Relaxed structures: In2Te

Biaxial strain was applied to In2Te in the (100) plane. Positive strain is tensile. The atoms and the rest of the lattice relaxed, so that the only stress is the imposed one.

In2Te (Cmcm), relaxed in MS0 (VASP):
{"group": "Cmcm", "cell": {"a": 4.365, "b": 13.006, "c": 6.315}, "sites": [["In", "4c", 0, 0.0083, 0.75], ["In", "4c", 0, 0.3389, 0.75], ["Te", "4c", 0, 0.3289, 0.25]]}

In2Te (Cmcm), relaxed in HISS+SOC (our DFT code):
{"group": "Cmcm", "cell": {"a": 4.387, "b": 13.153, "c": 6.375}, "sites": [["In", "4c", 0, 0.0147, 0.75], ["In", "4c", 0, 0.34, 0.75], ["Te", "4c", 0, 0.3263, 0.25]]}

In2Te (Cmcm), relaxed in vdW-DF-cx (SIESTA):
{"group": "Cmcm", "cell": {"a": 4.434, "b": 13.091, "c": 6.338}, "sites": [["In", "4c", 0, 0.0083, 0.75], ["In", "4c", 0, 0.3397, 0.75], ["Te", "4c", 0, 0.3294, 0.25]]}

In2Te (Cmcm), -2% biaxial strain in the (100) plane, relaxed in r2SCAN (our DFT code):
{"group": "Cmcm", "cell": {"a": 4.469, "b": 12.879, "c": 6.247}, "sites": [["In", "4c", 0, 0.0101, 0.75], ["In", "4c", 0, 0.3409, 0.75], ["Te", "4c", 0, 0.3268, 0.25]]}

In2Te (Cmcm), -2% biaxial strain in the (100) plane, relaxed in PBEsol (our DFT code):
{"group": "Cmcm", "cell": {"a": 4.449, "b": 12.68, "c": 6.135}, "sites": [["In", "4c", 0, 0.0104, 0.75], ["In", "4c", 0, 0.343, 0.75], ["Te", "4c", 0, 0.3262, 0.25]]}

In2Te (Cmcm), -2% biaxial strain in the (100) plane, relaxed in HSE06 (our DFT code):
{"group": "Cmcm", "cell": {"a": 4.471, "b": 12.922, "c": 6.284}, "sites": [["In", "4c", 0, 0.0168, 0.75], ["In", "4c", 0, 0.3439, 0.75], ["Te", "4c", 0, 0.3237, 0.25]]}

In2Te (Cmcm), -2% biaxial strain in the (100) plane, relaxed in HISS+SOC (our DFT code):
{"group": "Cmcm", "cell": {"a": 4.442, "b": 12.892, "c": 6.247}, "sites": [["In", "4c", 0, 0.0156, 0.75], ["In", "4c", 0, 0.3433, 0.75], ["Te", "4c", 0, 0.3238, 0.25]]}

In2Te (Cmcm), -2% biaxial strain in the (100) plane, relaxed in vdW-DF-cx (SIESTA):
{"group": "Cmcm", "cell": {"a": 4.513, "b": 12.828, "c": 6.212}, "sites": [["In", "4c", 0, 0.0081, 0.75], ["In", "4c", 0, 0.3414, 0.75], ["Te", "4c", 0, 0.3286, 0.25]]}

In2Te (Cmcm), -1% biaxial strain in the (100) plane, relaxed in r2SCAN (our DFT code):
{"group": "Cmcm", "cell": {"a": 4.431, "b": 13.011, "c": 6.311}, "sites": [["In", "4c", 0, 0.0099, 0.75], ["In", "4c", 0, 0.3398, 0.75], ["Te", "4c", 0, 0.3274, 0.25]]}

In2Te (Cmcm), -1% biaxial strain in the (100) plane, relaxed in PBEsol (our DFT code):
{"group": "Cmcm", "cell": {"a": 4.404, "b": 12.809, "c": 6.198}, "sites": [["In", "4c", 0, 0.01, 0.75], ["In", "4c", 0, 0.3417, 0.75], ["Te", "4c", 0, 0.327, 0.25]]}

In2Te (Cmcm), -1% biaxial strain in the (100) plane, relaxed in HSE06 (our DFT code):
{"group": "Cmcm", "cell": {"a": 4.441, "b": 13.053, "c": 6.348}, "sites": [["In", "4c", 0, 0.0162, 0.75], ["In", "4c", 0, 0.3421, 0.75], ["Te", "4c", 0, 0.325, 0.25]]}

In2Te (Cmcm), -1% biaxial strain in the (100) plane, relaxed in HISS+SOC (our DFT code):
{"group": "Cmcm", "cell": {"a": 4.413, "b": 13.024, "c": 6.311}, "sites": [["In", "4c", 0, 0.0151, 0.75], ["In", "4c", 0, 0.3415, 0.75], ["Te", "4c", 0, 0.3251, 0.25]]}

In2Te (Cmcm), -1% biaxial strain in the (100) plane, relaxed in vdW-DF-cx (SIESTA):
{"group": "Cmcm", "cell": {"a": 4.469, "b": 12.959, "c": 6.275}, "sites": [["In", "4c", 0, 0.0088, 0.75], ["In", "4c", 0, 0.3412, 0.75], ["Te", "4c", 0, 0.3283, 0.25]]}

In2Te (Cmcm), +1% biaxial strain in the (100) plane, relaxed in r2SCAN (our DFT code):
{"group": "Cmcm", "cell": {"a": 4.37, "b": 13.274, "c": 6.438}, "sites": [["In", "4c", 0, 0.0098, 0.75], ["In", "4c", 0, 0.3377, 0.75], ["Te", "4c", 0, 0.3289, 0.25]]}

In2Te (Cmcm), +1% biaxial strain in the (100) plane, relaxed in PBEsol (our DFT code):
{"group": "Cmcm", "cell": {"a": 4.327, "b": 13.068, "c": 6.323}, "sites": [["In", "4c", 0, 0.0093, 0.75], ["In", "4c", 0, 0.3394, 0.75], ["Te", "4c", 0, 0.3285, 0.25]]}

In2Te (Cmcm), +1% biaxial strain in the (100) plane, relaxed in HSE06 (our DFT code):
{"group": "Cmcm", "cell": {"a": 4.395, "b": 13.317, "c": 6.476}, "sites": [["In", "4c", 0, 0.0158, 0.75], ["In", "4c", 0, 0.3392, 0.75], ["Te", "4c", 0, 0.3276, 0.25]]}

In2Te (Cmcm), +1% biaxial strain in the (100) plane, relaxed in HISS+SOC (our DFT code):
{"group": "Cmcm", "cell": {"a": 4.366, "b": 13.287, "c": 6.439}, "sites": [["In", "4c", 0, 0.0148, 0.75], ["In", "4c", 0, 0.3387, 0.75], ["Te", "4c", 0, 0.3274, 0.25]]}

In2Te (Cmcm), +1% biaxial strain in the (100) plane, relaxed in vdW-DF-cx (SIESTA):
{"group": "Cmcm", "cell": {"a": 4.4, "b": 13.221, "c": 6.402}, "sites": [["In", "4c", 0, 0.0086, 0.75], ["In", "4c", 0, 0.3389, 0.75], ["Te", "4c", 0, 0.3297, 0.25]]}

In2Te (Cmcm), +2% biaxial strain in the (100) plane, relaxed in r2SCAN (our DFT code):
{"group": "Cmcm", "cell": {"a": 4.345, "b": 13.405, "c": 6.502}, "sites": [["In", "4c", 0, 0.0099, 0.75], ["In", "4c", 0, 0.3365, 0.75], ["Te", "4c", 0, 0.3297, 0.25]]}

In2Te (Cmcm), +2% biaxial strain in the (100) plane, relaxed in PBEsol (our DFT code):
{"group": "Cmcm", "cell": {"a": 4.297, "b": 13.197, "c": 6.386}, "sites": [["In", "4c", 0, 0.0091, 0.75], ["In", "4c", 0, 0.3382, 0.75], ["Te", "4c", 0, 0.3293, 0.25]]}

In2Te (Cmcm), +2% biaxial strain in the (100) plane, relaxed in MS0 (VASP):
{"group": "Cmcm", "cell": {"a": 4.309, "b": 13.287, "c": 6.439}, "sites": [["In", "4c", 0, 0.0097, 0.75], ["In", "4c", 0, 0.3373, 0.75], ["Te", "4c", 0, 0.3298, 0.25]]}

In2Te (Cmcm), +2% biaxial strain in the (100) plane, relaxed in r2SCAN+SOC (our DFT code):
{"group": "Cmcm", "cell": {"a": 4.344, "b": 13.406, "c": 6.499}, "sites": [["In", "4c", 0, 0.0099, 0.75], ["In", "4c", 0, 0.3369, 0.75], ["Te", "4c", 0, 0.3295, 0.25]]}

In2Te (Cmcm), +2% biaxial strain in the (100) plane, relaxed in HSE06 (our DFT code):
{"group": "Cmcm", "cell": {"a": 4.379, "b": 13.449, "c": 6.54}, "sites": [["In", "4c", 0, 0.0158, 0.75], ["In", "4c", 0, 0.3378, 0.75], ["Te", "4c", 0, 0.3289, 0.25]]}

In2Te (Cmcm), +2% biaxial strain in the (100) plane, relaxed in HISS+SOC (our DFT code):
{"group": "Cmcm", "cell": {"a": 4.349, "b": 13.419, "c": 6.502}, "sites": [["In", "4c", 0, 0.015, 0.75], ["In", "4c", 0, 0.3375, 0.75], ["Te", "4c", 0, 0.3285, 0.25]]}

In2Te (Cmcm), +2% biaxial strain in the (100) plane, relaxed in vdW-DF-cx (SIESTA):
{"group": "Cmcm", "cell": {"a": 4.374, "b": 13.352, "c": 6.465}, "sites": [["In", "4c", 0, 0.0083, 0.75], ["In", "4c", 0, 0.3375, 0.75], ["Te", "4c", 0, 0.3308, 0.25]]}

In2Te (Cmcm), +2% biaxial strain in the (100) plane, other dimensions held, relaxed in r2SCAN (our DFT code):
{"group": "Cmcm", "cell": {"a": 4.398, "b": 13.405, "c": 6.502}, "sites": [["In", "4c", 0, 0.0105, 0.75], ["In", "4c", 0, 0.3363, 0.75], ["Te", "4c", 0, 0.3301, 0.25]]}

In2Te (Cmcm), +2% biaxial strain in the (100) plane, other dimensions held, relaxed in PBEsol (our DFT code):
{"group": "Cmcm", "cell": {"a": 4.362, "b": 13.197, "c": 6.386}, "sites": [["In", "4c", 0, 0.0095, 0.75], ["In", "4c", 0, 0.3376, 0.75], ["Te", "4c", 0, 0.33, 0.25]]}

In2Te (Cmcm), +2% biaxial strain in the (100) plane, other dimensions held, relaxed in HSE06 (our DFT code):
{"group": "Cmcm", "cell": {"a": 4.416, "b": 13.449, "c": 6.54}, "sites": [["In", "4c", 0, 0.0166, 0.75], ["In", "4c", 0, 0.3379, 0.75], ["Te", "4c", 0, 0.329, 0.25]]}

In2Te (Cmcm), +2% biaxial strain in the (100) plane, other dimensions held, relaxed in HISS+SOC (our DFT code):
{"group": "Cmcm", "cell": {"a": 4.387, "b": 13.419, "c": 6.502}, "sites": [["In", "4c", 0, 0.016, 0.75], ["In", "4c", 0, 0.3378, 0.75], ["Te", "4c", 0, 0.3286, 0.25]]}

In2Te (Cmcm), +2% biaxial strain in the (100) plane, other dimensions held, relaxed in vdW-DF-cx (SIESTA):
{"group": "Cmcm", "cell": {"a": 4.434, "b": 13.352, "c": 6.465}, "sites": [["In", "4c", 0, 0.0091, 0.75], ["In", "4c", 0, 0.3373, 0.75], ["Te", "4c", 0, 0.331, 0.25]]}
